Relaxed structures: HfTi2VO8

Biaxial strain was applied to HfTi2VO8 in the (001) plane. Positive strain is tensile. Indices refer to the conventional cell of the ordered crystal (Cm). The atoms and the rest of the lattice relaxed, so that the only stress is the imposed one.

HfTi2VO8 (Cm), spin-polarized, relaxed in PBE (VASP):
{"group": "Cm", "cell": {"a": 12.436, "b": 3.838, "c": 6.665, "beta": 106.75}, "sites": [["Hf", "2a", 0.3026, 0.5, 0.7102], ["O", "2a", 0.0592, 0, 0.365], ["O", "2a", 0.1318, 0.5, 0.705], ["O", "2a", 0.1382, 0, 0.9991], ["O", "2a", 0.2403, 0.5, 0.3483], ["O", "2a", 0.2575, 0, 0.6489], ["O", "2a", 0.3631, 0, 0.3099], ["O", "2a", 0.3711, 0.5, 0.0186], ["O", "2a", 0.4455, 0.5, 0.6275], ["Ti", "2a", 0.0983, 0, 0.7025], ["Ti", "2a", 0.194, 0, 0.2762], ["V", "2a", 0.3983, 0.5, 0.2889]]}

HfTi2VO8 (Cm), -3% biaxial strain in the (001) plane, spin-polarized, relaxed in PBE (VASP):
{"group": "Cm", "cell": {"a": 12.063, "b": 3.723, "c": 6.844, "beta": 106.21}, "sites": [["Hf", "2a", 0.1914, 0, 0.2753], ["O", "2a", 0.0558, 0, 0.3824], ["O", "2a", 0.1262, 0, 0.9807], ["O", "2a", 0.136, 0.5, 0.6944], ["O", "2a", 0.2422, 0.5, 0.3513], ["O", "2a", 0.262, 0, 0.6554], ["O", "2a", 0.3669, 0.5, 0.0027], ["O", "2a", 0.3687, 0, 0.2912], ["O", "2a", 0.4413, 0.5, 0.6375], ["Ti", "2a", 0.3087, 0.5, 0.7302], ["Ti", "2a", 0.4005, 0.5, 0.2854], ["V", "2a", 0.1002, 0, 0.7135]]}

HfTi2VO8 (Cm), -1.5% biaxial strain in the (001) plane, spin-polarized, relaxed in PBE (VASP):
{"group": "Cm", "cell": {"a": 12.249, "b": 3.78, "c": 6.743, "beta": 106.48}, "sites": [["Hf", "2a", 0.3053, 0.5, 0.7161], ["O", "2a", 0.0588, 0, 0.3634], ["O", "2a", 0.1314, 0.5, 0.707], ["O", "2a", 0.1359, 0, 0.9987], ["O", "2a", 0.2394, 0.5, 0.3476], ["O", "2a", 0.2573, 0, 0.6478], ["O", "2a", 0.3637, 0, 0.308], ["O", "2a", 0.3721, 0.5, 0.0182], ["O", "2a", 0.4451, 0.5, 0.6228], ["Ti", "2a", 0.0991, 0, 0.709], ["Ti", "2a", 0.1927, 0, 0.2741], ["V", "2a", 0.3991, 0.5, 0.2873]]}

HfTi2VO8 (Cm), +1.5% biaxial strain in the (001) plane, spin-polarized, relaxed in PBE (VASP):
{"group": "Cm", "cell": {"a": 12.623, "b": 3.896, "c": 6.604, "beta": 107.05}, "sites": [["Hf", "2a", 0.1998, 0, 0.294], ["O", "2a", 0.0542, 0, 0.3688], ["O", "2a", 0.1298, 0, 0.9803], ["O", "2a", 0.138, 0.5, 0.6887], ["O", "2a", 0.2421, 0.5, 0.3495], ["O", "2a", 0.2589, 0, 0.6519], ["O", "2a", 0.3598, 0.5, 0.0006], ["O", "2a", 0.3674, 0, 0.297], ["O", "2a", 0.4404, 0.5, 0.6334], ["Ti", "2a", 0.3042, 0.5, 0.7225], ["Ti", "2a", 0.4029, 0.5, 0.3043], ["V", "2a", 0.1026, 0, 0.709]]}

HfTi2VO8 (Cm), +3% biaxial strain in the (001) plane, spin-polarized, relaxed in PBE (VASP):
{"group": "Cm", "cell": {"a": 12.809, "b": 3.953, "c": 6.553, "beta": 107.35}, "sites": [["Hf", "2a", 0.2024, 0, 0.2967], ["O", "2a", 0.0542, 0, 0.3662], ["O", "2a", 0.1304, 0, 0.9787], ["O", "2a", 0.1392, 0.5, 0.6881], ["O", "2a", 0.2417, 0.5, 0.3481], ["O", "2a", 0.258, 0, 0.6523], ["O", "2a", 0.3577, 0.5, 0.0001], ["O", "2a", 0.3665, 0, 0.2988], ["O", "2a", 0.4401, 0.5, 0.6318], ["Ti", "2a", 0.3016, 0.5, 0.7217], ["Ti", "2a", 0.4044, 0.5, 0.3111], ["V", "2a", 0.1036, 0, 0.7064]]}

HfTi2VO8 (Cm), +3% biaxial strain in the (001) plane, other dimensions held, spin-polarized, relaxed in PBE (VASP):
{"group": "Cm", "cell": {"a": 12.809, "b": 3.953, "c": 6.682, "beta": 107.22}, "sites": [["Hf", "2a", 0.2009, 0, 0.2958], ["O", "2a", 0.0535, 0, 0.3662], ["O", "2a", 0.1321, 0, 0.9787], ["O", "2a", 0.14, 0.5, 0.6904], ["O", "2a", 0.2408, 0.5, 0.3461], ["O", "2a", 0.2576, 0, 0.6501], ["O", "2a", 0.358, 0.5, 0.999], ["O", "2a", 0.3656, 0, 0.2979], ["O", "2a", 0.44, 0.5, 0.6289], ["Ti", "2a", 0.303, 0.5, 0.7253], ["Ti", "2a", 0.404, 0.5, 0.3108], ["V", "2a", 0.1045, 0, 0.7107]]}
